Computed properties of FeCo4Ni3 (R3m)

The starting structure is that of Co (Fm-3m), with 3/8 of the Co replaced by Ni and 1/8 of the Co replaced by Fe in one ordered arrangement.

Method
We optimised the atoms and lattice with plane-wave PBEsol in our DFT code, keeping the symmetry. We then ran GAM (VASP) on the result. For comparison we relaxed it with the machine-learned potential MACE-MPA-0 and r2SCAN (our DFT code).

Computing times, on virtual CPUs of a shared AMD EPYC server
Method | k-points | One run
PBEsol (our DFT code) | 16×16×16 | 3.6 min on 8 CPUs
GAM (VASP) | 16×16×16 | not given
r2SCAN (our DFT code) | 16×16×16 | 1.8 min on 6 CPUs
MACE-MPA-0 | n/a | under 1 s on 1 CPU
One run is the wall time to compute the 8-atom cell from scratch, at fixed geometry with those k-points, plus any analysis of its bands, orbitals and charges, which differs between methods.

GAM is a nonseparable gradient functional of the Minnesota family, made for molecules, including those with transition metals. The density of states is a broadened average over interpolated bands, and can be 20% or more from the value at the Fermi level itself. Bulk FeCo4Ni3 was computed with parallel spins. At its relaxed geometry under PBEsol, the lower of two antiparallel starts ends about 15 meV per magnetic atom higher, and no other order was tried.

Structure
Trigonal, R3m (No. 160, hexagonal axes), with a = 2.450 Å, c = 48.398 Å
Fe 3a (0, 0, 0.3751)
Co 3a (0, 0, 0.9990), 3a (0, 0, 0.6250), 3a (0, 0, 0.8750), 3a (0, 0, 0.1254)
Ni 3a (0, 0, 0.2498), 3a (0, 0, 0.5002), 3a (0, 0, 0.7505)

Properties
Property | PBEsol | MACE-MPA-0 | r2SCAN | GAM
Formation energy (eV/atom) | 0.017 | 0.029 | 0.002 | n/a
Spin moment per atom (μB) | 1.34 | n/a | 1.53 | 1.48
Volume per atom (Å³) | 10.48 | 11.12 | 10.79 | n/a
Bulk modulus (GPa) | n/a | 190 | n/a | n/a
Density of states at E_F (states/eV per atom) | 1.08 | n/a | 0.90 | 1.06

It has no band gap in PBEsol, and the states at the Fermi level are mainly Co d and Ni d.

Stability
At 0 K, MACE-MPA-0 finds no imaginary vibration at the zone centre.